Relaxed structures: NbWAl6

In NbWAl6, every Nb atom was replaced by Ti or Ta. Each began in the structure of NbWAl6, and the atoms and the lattice relaxed within its symmetry.

NbWAl6 (Cmmm), relaxed in PW91 (VASP):
{"group": "Cmmm", "cell": {"a": 5.422, "b": 8.481, "c": 5.426}, "sites": [["Al", "2b", 0, 0.5, 0], ["Al", "2d", 0, 0, 0.5], ["Al", "8m", 0.25, 0.25, 0.2505], ["Nb", "2a", 0, 0, 0], ["W", "2c", 0, 0.5, 0.5]]}

TiWAl6 (Cmmm), relaxed in PW91 (VASP):
{"group": "Cmmm", "cell": {"a": 5.398, "b": 8.463, "c": 5.405}, "sites": [["Al", "2b", 0, 0.5, 0], ["Al", "2d", 0, 0, 0.5], ["Al", "8m", 0.25, 0.25, 0.2493], ["Ti", "2a", 0, 0, 0], ["W", "2c", 0, 0.5, 0.5]]}

TaWAl6 (Cmmm), relaxed in PW91 (VASP):
{"group": "Cmmm", "cell": {"a": 5.432, "b": 8.448, "c": 5.438}, "sites": [["Al", "2b", 0, 0.5, 0], ["Al", "2d", 0, 0, 0.5], ["Al", "8m", 0.25, 0.25, 0.2505], ["Ta", "2a", 0, 0, 0], ["W", "2c", 0, 0.5, 0.5]]}
